Computed properties of KGaTe2 (Cccm)

KGaTe2 was built from CsAlTe2 (Ama2) by replacing Al by Ga, then replacing Cs by K.

VASP relaxed the cell in HSE06, with PBE PAW potentials (K_sv, Ga_d, Te_GW), a 450 eV cutoff, Gaussian smearing of 0.02 eV, 25% exact exchange screened at 0.2 1/Å, and energies, forces and stresses corrected to twice the k-points along each axis by r2SCAN's change. A copy was also relaxed with r2SCAN (VASP) and the machine-learned potential PET-MAD-S 1.6.

Computing times, on virtual CPUs of a shared Intel Xeon server
Method | k-points | One run
HSE06 (VASP) | 3×3×3 | not given
r2SCAN (VASP) | 4×4×4 | not given
mBJ (VASP) | 4×4×4 | not given
TASK (GPAW) | 4×4×4 | 3.7 min on 4 CPUs
HSEsol (VASP) | 3×3×3 | not given
PET-MAD-S 1.6 | n/a | under 1 s on 1 CPU
One run is the wall time to compute the 8-atom cell from scratch, at fixed geometry with those k-points, plus any analysis of its bands, orbitals and charges, which differs between methods. Semilocal runs correct the energies, forces and stresses of HSE06 (VASP) and HSEsol (VASP) for a coarse k-mesh, and a single run's time leaves them out.

An atom moved by 1.0 Å as the cell relaxed, so its bonds may not be those that it was built with. The cell's proportions changed by 42% as it relaxed. A machine-learned potential finds that this structure, once disturbed, distorts and gains at least 6 meV per atom. Spin-orbit coupling is left out of the properties listed below, though the crystal holds Te. The HSE06 k-mesh is coarse, which can put its gap about 0.05 eV off.

The crystal is orthorhombic, Cccm (No. 66), with a = 6.017 Å, b = 14.543 Å, c = 6.804 Å. Its sites are Ga 4a (0, 0, 1/4); Te 8l (0.273, 0.6017, 0); K 4e (1/4, 1/4, 0). Ga has 4 Te at 2.63 Å.

Property | Method and value
Band gap (eV) | HSE06 gives 1.77, r2SCAN gives 1.17
Formation energy (eV/atom) | HSE06 gives −0.755, r2SCAN gives −0.776, PET-MAD-S 1.6 gives −0.794
Volume per atom (Å³) | HSE06 gives 37.22, r2SCAN gives 36.38, PET-MAD-S 1.6 gives 36.28
Harmonic-mean electron mass (m_e) | HSE06 gives 0.912, r2SCAN gives 0.845
Highest TO phonon at Γ (cm⁻¹) | PET-MAD-S 1.6 gives 237

In HSE06 the gap is indirect; the conduction edge is mainly Ga s and Te p.

At 0 K, PBEsol in the program VASP finds no imaginary vibration at the zone centre, though PET-MAD-S 1.6 finds almost no stiffness against one strain.